Monoclinic HfTa4C5 from first principles

The starting structure is that of TaC (Fm-3m), with 1/5 of the Ta replaced by Hf in one ordered arrangement.

Method
The DFT code relaxed the cell in PBEsol, with the DFT code's soft PAW datasets, plane waves to 420 eV, Gaussian smearing of 0.1 eV. A copy was also relaxed with the machine-learned potential PET-OMAD-S.

Computing times, on virtual CPUs of a shared Intel Xeon (Granite Rapids) server
Method | k-points | One run
PBEsol | 11×11×11 | 84 s on 8 CPUs
r2SCAN | 11×11×11 | 1.9 min on 4 CPUs
PET-OMAD-S | n/a | under 1 s on 1 CPU
One run is the wall time to compute the 10-atom cell from scratch, at fixed geometry with those k-points, plus any analysis of its bands, orbitals and charges, which differs between methods.

The density of states is a broadened average over interpolated bands, and can be 20% or more from the value at the Fermi level itself. The formation energy's elemental references include diamond-cubic C.

Structure
The crystal is monoclinic (C2/m). Its primitive cell in fractional coordinates:
a, b, c = 3.158, 5.475, 7.067 Å; α, β, γ = 75.04°, 102.91°, 106.77°
C 0.1035 0.3085 0.8986
C 0.8965 0.6915 0.1014
C 0.7013 0.0983 0.3043
C 0.5 0.5 0.5
C 0.2987 0.9017 0.6957
Hf 0.5 0 0
Ta 0.6997 0.6031 0.7964
Ta 0.3003 0.3969 0.2036
Ta 0.0998 0.7996 0.4
Ta 0.9002 0.2004 0.6

Properties
Property | PBEsol | PET-OMAD-S
Formation energy (eV/atom) | −0.768 | −0.781
Volume per atom (Å³) | 11.16 | 11.15
Bulk modulus (GPa) | n/a | 291
Density of states at E_F (states/eV per atom) | 0.28 | n/a

It has no band gap in PBEsol, and the states at the Fermi level are mainly Ta d.

Experiment
A sample of this composition has been made, with a cell that fits Fm-3m (Deadmore, 1966).

Stability
At 0 K, PET-OMAD-S finds no imaginary vibration in a supercell of 80 atoms.